Relaxed structures: Ta2O5

In strained Ta2O5, one O atom in 20 (site 3 of 3) was replaced by N, F or Cl. All runs used one cell of 28 atoms, in which the atoms and the lattice normal to the strained plane relaxed.

N substituting for O (site 3 of 3) in Ta2O5 (Cmmm), under +1.5% of biaxial strain in the (001) plane, 1 in 20, spin-polarized, relaxed in PBE:
{"group": "C2/m", "cell": {"a": 8.71, "b": 13.346, "c": 7.858, "beta": 116.82}, "sites": [["N", "2d", 0, 0.5, 0.5], ["O", "2b", 0, 0.5, 0], ["O", "4g", 0, 0.1838, 0], ["O", "4h", 0, 0.1805, 0.5], ["O", "4i", 0.0016, 0, 0.7543], ["O", "8j", 0.0016, 0.3115, 0.249], ["O", "8j", 0.249, 0.3557, 0.6254], ["O", "8j", 0.2495, 0.352, 0.1239], ["Ta", "4g", 0, 0.3545, 0], ["Ta", "4h", 0, 0.3522, 0.5], ["Ta", "8j", 0.0016, 0.1448, 0.7516]]}

F substituting for O (site 3 of 3) in Ta2O5 (Cmmm), under +1.5% of biaxial strain in the (001) plane, 1 in 20, relaxed in PBE:
{"group": "C2/m", "cell": {"a": 8.68, "b": 13.346, "c": 7.858, "beta": 116.92}, "sites": [["F", "2d", 0, 0.5, 0.5], ["O", "2b", 0, 0.5, 0], ["O", "4g", 0, 0.1813, 0], ["O", "4h", 0, 0.1875, 0.5], ["O", "4i", 0.0031, 0, 0.7548], ["O", "8j", 0.0003, 0.3125, 0.2476], ["O", "8j", 0.247, 0.3571, 0.6218], ["O", "8j", 0.2493, 0.1488, 0.8729], ["Ta", "4g", 0, 0.3555, 0], ["Ta", "4h", 0, 0.3398, 0.5], ["Ta", "8j", 0.0003, 0.1438, 0.7556]]}

Cl substituting for O (site 3 of 3) in Ta2O5 (Cmmm), under +1.5% of biaxial strain in the (001) plane, 1 in 20, spin-polarized, relaxed in PBE:
28
Lattice="7.8583 0 0.0002 -1.9647 -6.6728 -3.8631 -1.9647 6.6728 -3.8631" pbc="T T T"
O -1.129 -1.396 -5.755
O 2.909 -1.366 -5.8
O 4.801 1.346 -5.828
O 0.907 1.395 -5.786
O 0.992 -5.963 -3.869
O 4.829 -5.874 -3.851
Ta -1.006 -5.608 -3.868
Ta 2.936 -5.262 -3.859
O 3.076 -3.338 -3.876
Ta 2.936 -1.413 -3.859
Ta -1.006 -1.067 -3.868
O 4.829 -0.801 -3.851
O 0.992 -0.712 -3.869
O -1.032 0.933 -3.891
Ta 1.009 1.428 -3.853
Ta 4.811 1.429 -3.867
O 4.833 3.335 -3.89
Ta 1.009 5.242 -3.853
Ta 4.811 5.242 -3.867
O -1.032 5.738 -3.891
Cl -0.029 -3.338 -3.824
O 2.907 0.943 -3.83
O 1.086 3.335 -3.837
O 2.907 5.728 -3.83
O 6.766 -1.348 -1.965
O 2.872 -1.398 -1.923
O 0.836 1.393 -1.892
O 4.874 1.364 -1.937
